Relaxed structures: LaS

In LaS, every S atom was replaced by P, Se or Te. Each began in the structure of LaS, and the atoms and the lattice relaxed within its symmetry.

LaSe (Fm-3m), relaxed in PBE (SIESTA):
{"group": "Fm-3m", "cell": {"a": 6.134}, "sites": [["La", "4a", 0, 0, 0], ["Se", "4b", 0, 0, 0.5]]}

LaSe (Fm-3m), held on the lattice of LaS, relaxed in PBE (SIESTA):
{"group": "Fm-3m", "cell": {"a": 5.907}, "sites": [["La", "4a", 0, 0, 0], ["Se", "4b", 0, 0, 0.5]]}
